Relaxed structures: Li8N2Te

In Li8N2Te, one Te atom in 4 was replaced by P, As or Bi. All runs used one cell of 44 atoms, in which the atoms and the lattice relaxed.

Li8N2Te (I41md), relaxed in r2SCAN (our DFT code):
{"group": "I4_1md", "cell": {"a": 7.167, "c": 10.188}, "sites": [["Li", "4a", 0, 0, 0.5809], ["Li", "4a", 0, 0, 0.9988], ["Li", "8b", 0, 0.3458, 0.0643], ["Li", "16c", 0.1861, 0.2544, 0.7013], ["N", "8b", 0, 0.231, 0.8729], ["Te", "4a", 0, 0, 0.2693]]}

Li8N2Te (I41md), relaxed in PBEsol (our DFT code):
{"group": "I4_1md", "cell": {"a": 7.133, "c": 10.155}, "sites": [["Li", "4a", 0, 0, 0.5819], ["Li", "4a", 0, 0, 0.9998], ["Li", "8b", 0, 0.345, 0.0644], ["Li", "16c", 0.1867, 0.2557, 0.7007], ["N", "8b", 0, 0.2306, 0.8728], ["Te", "4a", 0, 0, 0.2695]]}

Li8N2Te (I41md), relaxed in optPBE-vdW (VASP):
{"group": "I4_1md", "cell": {"a": 7.209, "c": 10.261}, "sites": [["Li", "4a", 0, 0, 0.5815], ["Li", "4a", 0, 0, 0.9996], ["Li", "8b", 0, 0.3453, 0.0645], ["Li", "16c", 0.1865, 0.255, 0.7008], ["N", "8b", 0, 0.231, 0.8732], ["Te", "4a", 0, 0, 0.2691]]}

Li8N2Te (I41md), relaxed in r2SCAN+D3(BJ)-ATM (our DFT code):
{"group": "I4_1md", "cell": {"a": 7.107, "c": 10.097}, "sites": [["Li", "4a", 0, 0, 0.5808], ["Li", "4a", 0, 0, 0.9991], ["Li", "8b", 0, 0.3452, 0.0644], ["Li", "16c", 0.1861, 0.2551, 0.7013], ["N", "8b", 0, 0.231, 0.8728], ["Te", "4a", 0, 0, 0.2691]]}

Li8N2Te (I41md), relaxed in HSE06 (our DFT code):
{"group": "I4_1md", "cell": {"a": 7.136, "c": 10.141}, "sites": [["Li", "4a", 0, 0, 0.581], ["Li", "4a", 0, 0, 0.9984], ["Li", "8b", 0, 0.3455, 0.0644], ["Li", "16c", 0.1859, 0.254, 0.7015], ["N", "8b", 0, 0.231, 0.8727], ["Te", "4a", 0, 0, 0.269]]}

P substituting for Te in Li8N2Te (I41md), 1 in 4, spin-polarized, relaxed in r2SCAN (our DFT code):
{"group": "Pmm2", "cell": {"a": 7.07, "b": 7.128, "c": 10.091}, "sites": [["Li", "1a", 0, 0, 0.017], ["Li", "1a", 0, 0, 0.5758], ["Li", "1b", 0, 0.5, 0.2522], ["Li", "1b", 0, 0.5, 0.832], ["Li", "1c", 0.5, 0, 0.3256], ["Li", "1c", 0.5, 0, 0.7454], ["Li", "1d", 0.5, 0.5, 0.0955], ["Li", "1d", 0.5, 0.5, 0.4979], ["Li", "2e", 0.154, 0, 0.8212], ["Li", "2f", 0.3418, 0.5, 0.3144], ["Li", "2g", 0, 0.3405, 0.0671], ["Li", "2h", 0.5, 0.1559, 0.5593], ["Li", "4i", 0.1867, 0.2524, 0.6999], ["Li", "4i", 0.2318, 0.1793, 0.4423], ["Li", "4i", 0.2583, 0.3148, 0.9517], ["Li", "4i", 0.2939, 0.2311, 0.2029], ["N", "2e", 0.2689, 0, 0.6218], ["N", "2f", 0.2278, 0.5, 0.1241], ["N", "2g", 0, 0.2314, 0.8757], ["N", "2h", 0.5, 0.2694, 0.3698], ["P", "1a", 0, 0, 0.2736], ["Te", "1b", 0, 0.5, 0.5209], ["Te", "1c", 0.5, 0, 0.0173], ["Te", "1d", 0.5, 0.5, 0.7675]]}

P substituting for Te in Li8N2Te (I41md), 1 in 4, spin-polarized, relaxed in PBEsol (our DFT code):
{"group": "Pmm2", "cell": {"a": 7.041, "b": 7.093, "c": 10.061}, "sites": [["Li", "1a", 0, 0, 0.0176], ["Li", "1a", 0, 0, 0.5769], ["Li", "1b", 0, 0.5, 0.2526], ["Li", "1b", 0, 0.5, 0.8329], ["Li", "1c", 0.5, 0, 0.3271], ["Li", "1c", 0.5, 0, 0.7468], ["Li", "1d", 0.5, 0.5, 0.094], ["Li", "1d", 0.5, 0.5, 0.4984], ["Li", "2e", 0.1552, 0, 0.8213], ["Li", "2f", 0.3417, 0.5, 0.3135], ["Li", "2g", 0, 0.341, 0.0674], ["Li", "2h", 0.5, 0.1571, 0.5596], ["Li", "4i", 0.1874, 0.2539, 0.6997], ["Li", "4i", 0.2314, 0.1804, 0.4422], ["Li", "4i", 0.2591, 0.3146, 0.9516], ["Li", "4i", 0.2953, 0.2311, 0.2021], ["N", "2e", 0.2694, 0, 0.6221], ["N", "2f", 0.2281, 0.5, 0.1234], ["N", "2g", 0, 0.2308, 0.8753], ["N", "2h", 0.5, 0.2696, 0.3702], ["P", "1a", 0, 0, 0.274], ["Te", "1b", 0, 0.5, 0.5212], ["Te", "1c", 0.5, 0, 0.0174], ["Te", "1d", 0.5, 0.5, 0.7677]]}

P substituting for Te in Li8N2Te (I41md), 1 in 4, spin-polarized, relaxed in optPBE-vdW (VASP):
{"group": "Pmm2", "cell": {"a": 7.114, "b": 7.167, "c": 10.166}, "sites": [["Li", "1a", 0, 0, 0.0184], ["Li", "1a", 0, 0, 0.5767], ["Li", "1b", 0, 0.5, 0.2524], ["Li", "1b", 0, 0.5, 0.8323], ["Li", "1c", 0.5, 0, 0.3265], ["Li", "1c", 0.5, 0, 0.7464], ["Li", "1d", 0.5, 0.5, 0.0936], ["Li", "1d", 0.5, 0.5, 0.4983], ["Li", "2e", 0.1546, 0, 0.8219], ["Li", "2f", 0.3422, 0.5, 0.3135], ["Li", "2g", 0, 0.3413, 0.0674], ["Li", "2h", 0.5, 0.1566, 0.5594], ["Li", "4i", 0.1874, 0.253, 0.6997], ["Li", "4i", 0.2315, 0.18, 0.4419], ["Li", "4i", 0.2586, 0.3147, 0.9515], ["Li", "4i", 0.2945, 0.2312, 0.2023], ["N", "2e", 0.2688, 0, 0.6224], ["N", "2f", 0.2285, 0.5, 0.1239], ["N", "2g", 0, 0.2313, 0.8758], ["N", "2h", 0.5, 0.269, 0.3705], ["P", "1a", 0, 0, 0.2736], ["Te", "1b", 0, 0.5, 0.5208], ["Te", "1c", 0.5, 0, 0.0171], ["Te", "1d", 0.5, 0.5, 0.7674]]}

P substituting for Te in Li8N2Te (I41md), 1 in 4, spin-polarized, relaxed in r2SCAN+D3(BJ)-ATM (our DFT code):
{"group": "Pmm2", "cell": {"a": 7.01, "b": 7.068, "c": 9.999}, "sites": [["Li", "1a", 0, 0, 0.0165], ["Li", "1a", 0, 0, 0.5753], ["Li", "1b", 0, 0.5, 0.2525], ["Li", "1b", 0, 0.5, 0.8322], ["Li", "1c", 0.5, 0, 0.3251], ["Li", "1c", 0.5, 0, 0.7458], ["Li", "1d", 0.5, 0.5, 0.0964], ["Li", "1d", 0.5, 0.5, 0.4983], ["Li", "2e", 0.1548, 0, 0.8207], ["Li", "2f", 0.3407, 0.5, 0.3151], ["Li", "2g", 0, 0.339, 0.0675], ["Li", "2h", 0.5, 0.1564, 0.5594], ["Li", "4i", 0.1865, 0.2533, 0.6999], ["Li", "4i", 0.2312, 0.1791, 0.4423], ["Li", "4i", 0.2591, 0.3148, 0.9517], ["Li", "4i", 0.2937, 0.2302, 0.203], ["N", "2e", 0.2688, 0, 0.6216], ["N", "2f", 0.2276, 0.5, 0.124], ["N", "2g", 0, 0.2313, 0.8755], ["N", "2h", 0.5, 0.2695, 0.3694], ["P", "1a", 0, 0, 0.2731], ["Te", "1b", 0, 0.5, 0.5205], ["Te", "1c", 0.5, 0, 0.0173], ["Te", "1d", 0.5, 0.5, 0.7674]]}

As substituting for Te in Li8N2Te (I41md), 1 in 4, spin-polarized, relaxed in r2SCAN (our DFT code):
{"group": "Pmm2", "cell": {"a": 7.101, "b": 7.129, "c": 10.122}, "sites": [["As", "1a", 0, 0, 0.2722], ["Li", "1a", 0, 0, 0.0123], ["Li", "1a", 0, 0, 0.5753], ["Li", "1b", 0, 0.5, 0.2518], ["Li", "1b", 0, 0.5, 0.8322], ["Li", "1c", 0.5, 0, 0.3272], ["Li", "1c", 0.5, 0, 0.7466], ["Li", "1d", 0.5, 0.5, 0.0896], ["Li", "1d", 0.5, 0.5, 0.4978], ["Li", "2e", 0.1541, 0, 0.8195], ["Li", "2f", 0.3435, 0.5, 0.3131], ["Li", "2g", 0, 0.3415, 0.0681], ["Li", "2h", 0.5, 0.1562, 0.5609], ["Li", "4i", 0.1865, 0.2533, 0.7003], ["Li", "4i", 0.2356, 0.1815, 0.4443], ["Li", "4i", 0.2564, 0.3145, 0.952], ["Li", "4i", 0.2998, 0.2345, 0.2022], ["N", "2e", 0.269, 0, 0.6227], ["N", "2f", 0.2294, 0.5, 0.1235], ["N", "2g", 0, 0.2311, 0.8747], ["N", "2h", 0.5, 0.2694, 0.3715], ["Te", "1b", 0, 0.5, 0.5211], ["Te", "1c", 0.5, 0, 0.017], ["Te", "1d", 0.5, 0.5, 0.7682]]}

As substituting for Te in Li8N2Te (I41md), 1 in 4, spin-polarized, relaxed in PBEsol (our DFT code):
{"group": "Pmm2", "cell": {"a": 7.071, "b": 7.095, "c": 10.094}, "sites": [["As", "1a", 0, 0, 0.2722], ["Li", "1a", 0, 0, 0.0126], ["Li", "1a", 0, 0, 0.5766], ["Li", "1b", 0, 0.5, 0.2524], ["Li", "1b", 0, 0.5, 0.8331], ["Li", "1c", 0.5, 0, 0.3285], ["Li", "1c", 0.5, 0, 0.7479], ["Li", "1d", 0.5, 0.5, 0.0893], ["Li", "1d", 0.5, 0.5, 0.4988], ["Li", "2e", 0.1552, 0, 0.8193], ["Li", "2f", 0.3428, 0.5, 0.313], ["Li", "2g", 0, 0.3411, 0.0682], ["Li", "2h", 0.5, 0.1571, 0.5612], ["Li", "4i", 0.1871, 0.2547, 0.7], ["Li", "4i", 0.235, 0.1823, 0.4443], ["Li", "4i", 0.2574, 0.3141, 0.9516], ["Li", "4i", 0.3006, 0.234, 0.2016], ["N", "2e", 0.2696, 0, 0.6227], ["N", "2f", 0.2292, 0.5, 0.1231], ["N", "2g", 0, 0.2306, 0.8743], ["N", "2h", 0.5, 0.2698, 0.3716], ["Te", "1b", 0, 0.5, 0.5212], ["Te", "1c", 0.5, 0, 0.0172], ["Te", "1d", 0.5, 0.5, 0.7684]]}

As substituting for Te in Li8N2Te (I41md), 1 in 4, spin-polarized, relaxed in optPBE-vdW (VASP):
{"group": "Pmm2", "cell": {"a": 7.147, "b": 7.17, "c": 10.199}, "sites": [["As", "1a", 0, 0, 0.2718], ["Li", "1a", 0, 0, 0.0128], ["Li", "1a", 0, 0, 0.5763], ["Li", "1b", 0, 0.5, 0.2523], ["Li", "1b", 0, 0.5, 0.8325], ["Li", "1c", 0.5, 0, 0.3279], ["Li", "1c", 0.5, 0, 0.7475], ["Li", "1d", 0.5, 0.5, 0.0892], ["Li", "1d", 0.5, 0.5, 0.4986], ["Li", "2e", 0.1547, 0, 0.8196], ["Li", "2f", 0.3432, 0.5, 0.313], ["Li", "2g", 0, 0.3414, 0.0683], ["Li", "2h", 0.5, 0.1567, 0.5611], ["Li", "4i", 0.1871, 0.2539, 0.6999], ["Li", "4i", 0.2354, 0.1821, 0.4441], ["Li", "4i", 0.2568, 0.3142, 0.9516], ["Li", "4i", 0.3001, 0.2343, 0.2017], ["N", "2e", 0.2691, 0, 0.6231], ["N", "2f", 0.2297, 0.5, 0.1236], ["N", "2g", 0, 0.2311, 0.8748], ["N", "2h", 0.5, 0.2693, 0.3719], ["Te", "1b", 0, 0.5, 0.5208], ["Te", "1c", 0.5, 0, 0.0169], ["Te", "1d", 0.5, 0.5, 0.7681]]}

As substituting for Te in Li8N2Te (I41md), 1 in 4, spin-polarized, relaxed in r2SCAN+D3(BJ)-ATM (our DFT code):
{"group": "Pmm2", "cell": {"a": 7.039, "b": 7.071, "c": 10.03}, "sites": [["As", "1a", 0, 0, 0.2719], ["Li", "1a", 0, 0, 0.0122], ["Li", "1a", 0, 0, 0.5748], ["Li", "1b", 0, 0.5, 0.252], ["Li", "1b", 0, 0.5, 0.8324], ["Li", "1c", 0.5, 0, 0.3268], ["Li", "1c", 0.5, 0, 0.747], ["Li", "1d", 0.5, 0.5, 0.0905], ["Li", "1d", 0.5, 0.5, 0.4982], ["Li", "2e", 0.1548, 0, 0.8193], ["Li", "2f", 0.3425, 0.5, 0.3137], ["Li", "2g", 0, 0.3402, 0.0683], ["Li", "2h", 0.5, 0.1567, 0.5611], ["Li", "4i", 0.1863, 0.2541, 0.7003], ["Li", "4i", 0.2349, 0.1815, 0.4442], ["Li", "4i", 0.2574, 0.3145, 0.952], ["Li", "4i", 0.2993, 0.2337, 0.2023], ["N", "2e", 0.269, 0, 0.6225], ["N", "2f", 0.2292, 0.5, 0.1234], ["N", "2g", 0, 0.2311, 0.8746], ["N", "2h", 0.5, 0.2695, 0.3712], ["Te", "1b", 0, 0.5, 0.5208], ["Te", "1c", 0.5, 0, 0.0172], ["Te", "1d", 0.5, 0.5, 0.7679]]}

Bi substituting for Te in Li8N2Te (I41md), 1 in 4, spin-polarized, relaxed in r2SCAN (our DFT code) (doubtful):
{"group": "Pmm2", "cell": {"a": 7.152, "b": 7.189, "c": 10.228}, "sites": [["Bi", "1a", 0, 0, 0.7324], ["Li", "1a", 0, 0, 0.0023], ["Li", "1a", 0, 0, 0.4237], ["Li", "1b", 0, 0.5, 0.2501], ["Li", "1b", 0, 0.5, 0.6693], ["Li", "1c", 0.5, 0, 0.1683], ["Li", "1c", 0.5, 0, 0.7496], ["Li", "1d", 0.5, 0.5, 0.5009], ["Li", "1d", 0.5, 0.5, 0.9195], ["Li", "2e", 0.3424, 0, 0.9326], ["Li", "2f", 0.1555, 0.5, 0.4346], ["Li", "2g", 0, 0.1539, 0.1863], ["Li", "2h", 0.5, 0.3449, 0.6855], ["Li", "4i", 0.1853, 0.2451, 0.5493], ["Li", "4i", 0.2425, 0.3129, 0.7989], ["Li", "4i", 0.2551, 0.1859, 0.299], ["Li", "4i", 0.3124, 0.253, 0.0489], ["N", "2e", 0.2312, 0, 0.1286], ["N", "2f", 0.2706, 0.5, 0.6257], ["N", "2g", 0, 0.2703, 0.3755], ["N", "2h", 0.5, 0.2314, 0.8774], ["Te", "1b", 0, 0.5, 0.9828], ["Te", "1c", 0.5, 0, 0.4794], ["Te", "1d", 0.5, 0.5, 0.2305]]}

Bi substituting for Te in Li8N2Te (I41md), 1 in 4, spin-polarized, relaxed in PBEsol (our DFT code):
{"group": "Pmm2", "cell": {"a": 7.123, "b": 7.15, "c": 10.192}, "sites": [["Bi", "1a", 0, 0, 0.7323], ["Li", "1a", 0, 0, 0.0017], ["Li", "1a", 0, 0, 0.4226], ["Li", "1b", 0, 0.5, 0.2491], ["Li", "1b", 0, 0.5, 0.6689], ["Li", "1c", 0.5, 0, 0.167], ["Li", "1c", 0.5, 0, 0.7487], ["Li", "1d", 0.5, 0.5, 0.4998], ["Li", "1d", 0.5, 0.5, 0.9186], ["Li", "2e", 0.3413, 0, 0.9321], ["Li", "2f", 0.1563, 0.5, 0.4347], ["Li", "2g", 0, 0.1551, 0.1863], ["Li", "2h", 0.5, 0.3438, 0.6851], ["Li", "4i", 0.1863, 0.2438, 0.5499], ["Li", "4i", 0.2421, 0.3122, 0.7996], ["Li", "4i", 0.2566, 0.1863, 0.2994], ["Li", "4i", 0.312, 0.2545, 0.0491], ["N", "2e", 0.2306, 0, 0.1288], ["N", "2f", 0.271, 0.5, 0.6257], ["N", "2g", 0, 0.2706, 0.3757], ["N", "2h", 0.5, 0.2312, 0.878], ["Te", "1b", 0, 0.5, 0.9823], ["Te", "1c", 0.5, 0, 0.4793], ["Te", "1d", 0.5, 0.5, 0.2304]]}

Bi substituting for Te in Li8N2Te (I41md), 1 in 4, spin-polarized, relaxed in optPBE-vdW (VASP):
{"group": "Pmm2", "cell": {"a": 7.194, "b": 7.229, "c": 10.301}, "sites": [["Bi", "1a", 0, 0, 0.7326], ["Li", "1a", 0, 0, 0.0016], ["Li", "1a", 0, 0, 0.4232], ["Li", "1b", 0, 0.5, 0.2495], ["Li", "1b", 0, 0.5, 0.6689], ["Li", "1c", 0.5, 0, 0.1676], ["Li", "1c", 0.5, 0, 0.7489], ["Li", "1d", 0.5, 0.5, 0.5001], ["Li", "1d", 0.5, 0.5, 0.9187], ["Li", "2e", 0.3417, 0, 0.9322], ["Li", "2f", 0.156, 0.5, 0.4345], ["Li", "2g", 0, 0.1546, 0.1862], ["Li", "2h", 0.5, 0.3443, 0.6852], ["Li", "4i", 0.1857, 0.2444, 0.5499], ["Li", "4i", 0.242, 0.3123, 0.7993], ["Li", "4i", 0.2558, 0.1862, 0.2995], ["Li", "4i", 0.312, 0.2537, 0.0493], ["N", "2e", 0.2312, 0, 0.1284], ["N", "2f", 0.2706, 0.5, 0.6254], ["N", "2g", 0, 0.2701, 0.3753], ["N", "2h", 0.5, 0.2315, 0.8772], ["Te", "1b", 0, 0.5, 0.9829], ["Te", "1c", 0.5, 0, 0.4798], ["Te", "1d", 0.5, 0.5, 0.2308]]}

Bi substituting for Te in Li8N2Te (I41md), 1 in 4, spin-polarized, relaxed in r2SCAN+D3(BJ)-ATM (our DFT code):
{"group": "Pmm2", "cell": {"a": 7.092, "b": 7.127, "c": 10.137}, "sites": [["Bi", "1a", 0, 0, 0.7326], ["Li", "1a", 0, 0, 0.0021], ["Li", "1a", 0, 0, 0.4238], ["Li", "1b", 0, 0.5, 0.2499], ["Li", "1b", 0, 0.5, 0.6695], ["Li", "1c", 0.5, 0, 0.1684], ["Li", "1c", 0.5, 0, 0.7496], ["Li", "1d", 0.5, 0.5, 0.5006], ["Li", "1d", 0.5, 0.5, 0.9196], ["Li", "2e", 0.3416, 0, 0.9326], ["Li", "2f", 0.1562, 0.5, 0.4345], ["Li", "2g", 0, 0.1546, 0.1862], ["Li", "2h", 0.5, 0.3441, 0.6854], ["Li", "4i", 0.1853, 0.2443, 0.5492], ["Li", "4i", 0.2418, 0.313, 0.7989], ["Li", "4i", 0.2559, 0.1859, 0.299], ["Li", "4i", 0.3125, 0.2539, 0.0488], ["N", "2e", 0.2313, 0, 0.1287], ["N", "2f", 0.2706, 0.5, 0.6259], ["N", "2g", 0, 0.2703, 0.3756], ["N", "2h", 0.5, 0.2315, 0.8776], ["Te", "1b", 0, 0.5, 0.9828], ["Te", "1c", 0.5, 0, 0.4797], ["Te", "1d", 0.5, 0.5, 0.2306]]}

Bi substituting for Te in Li8N2Te (I41md), 1 in 4, spin-polarized, relaxed in HSE06 (our DFT code):
{"group": "Pmm2", "cell": {"a": 7.1, "b": 7.19, "c": 10.188}, "sites": [["Bi", "1a", 0, 0, 0.7322], ["Li", "1a", 0, 0, 0.0035], ["Li", "1a", 0, 0, 0.4225], ["Li", "1b", 0, 0.5, 0.2501], ["Li", "1b", 0, 0.5, 0.6675], ["Li", "1c", 0.5, 0, 0.1693], ["Li", "1c", 0.5, 0, 0.7518], ["Li", "1d", 0.5, 0.5, 0.5018], ["Li", "1d", 0.5, 0.5, 0.9192], ["Li", "2e", 0.3441, 0, 0.9357], ["Li", "2f", 0.1558, 0.5, 0.4334], ["Li", "2g", 0, 0.1537, 0.1868], ["Li", "2h", 0.5, 0.3447, 0.685], ["Li", "4i", 0.1843, 0.2485, 0.5476], ["Li", "4i", 0.2427, 0.3168, 0.7983], ["Li", "4i", 0.2545, 0.1862, 0.2992], ["Li", "4i", 0.312, 0.2529, 0.049], ["N", "2e", 0.2319, 0, 0.1288], ["N", "2f", 0.2703, 0.5, 0.626], ["N", "2g", 0, 0.2702, 0.3754], ["N", "2h", 0.5, 0.2307, 0.8771], ["Te", "1b", 0, 0.5, 0.9832], ["Te", "1c", 0.5, 0, 0.4815], ["Te", "1d", 0.5, 0.5, 0.2303]]}
